Monoclinic Sr4MgCdP2As2 from first principles

Sr4MgCdP2As2 was modelled from Sr2ZnPAs (P21/m) by replacing 50% of the Zn by Cd in an ordered pattern, then replacing Zn by Mg.

We optimised the atoms and lattice with plane-wave r2SCAN in our DFT code, keeping the symmetry. For comparison we relaxed it with the hybrid HSE06 (our DFT code) and PBEsol (our DFT code).

Computing times, on virtual CPUs of a shared AMD EPYC server
Method | k-points | One run
r2SCAN (our DFT code) | 4×7×4 | 2.6 min on 1 CPU
PBEsol (our DFT code) | 4×7×4 | 98 s on 1 CPU
TASK (VASP) | 4×7×4 | not given
r2SCANh (our DFT code) | 3×4×3 | 2.2 min on 2 CPUs
HSE06 (our DFT code) | 4×7×4 | 81 s on 6 CPUs
One run is the wall time to compute the 10-atom cell from scratch, at fixed geometry with those k-points, plus any analysis of its bands, orbitals and charges, which differs between methods. Semilocal runs correct the energies, forces and stresses of r2SCANh (our DFT code) for a coarse k-mesh, and a single run's time leaves them out.

An atom moved by 0.8 Å as the cell relaxed, so its bonds may not be those that it was built with. The cell's proportions changed by 25% as it relaxed. The formation energy's elemental references include orthorhombic P.

Property | Method and value
Band gap (eV) | r2SCAN gives 1.30, HSE06 gives 1.60, PBEsol gives 0.86
Formation energy (eV/atom) | r2SCAN gives −1.126, HSE06 gives −1.049, PBEsol gives −0.941
Volume per atom (Å³) | r2SCAN gives 28.23, HSE06 gives 28.25, PBEsol gives 27.39
Bulk modulus (GPa) | PBEsol gives 44
Harmonic-mean electron mass (m_e) | r2SCAN gives 0.303, HSE06 gives 0.266, PBEsol gives 0.259
Harmonic-mean hole mass (m_e) | r2SCAN gives 0.36, HSE06 gives 0.33, PBEsol gives 0.27

In r2SCAN the gap is direct; the valence edge is mainly P p and As p.

At 0 K, r2SCAN finds no imaginary vibration at the zone centre.

Monoclinic, Pm (No. 6), with a = 6.896 Å, b = 4.500 Å, c = 9.118 Å, β = 94.0°
P 1b (0.773, 1/2, 0.860), 1a (0.231, 0, 0.143)
Cd 1b (0.512, 1/2, 0.639)
Mg 1a (0.486, 0, 0.361)
As 1b (0.701, 1/2, 0.376), 1a (0.289, 0, 0.614)
Sr 1b (0.145, 1/2, 0.355), 1a (0.850, 0, 0.648), 1b (0.246, 1/2, 0.922), 1a (0.766, 0, 0.081)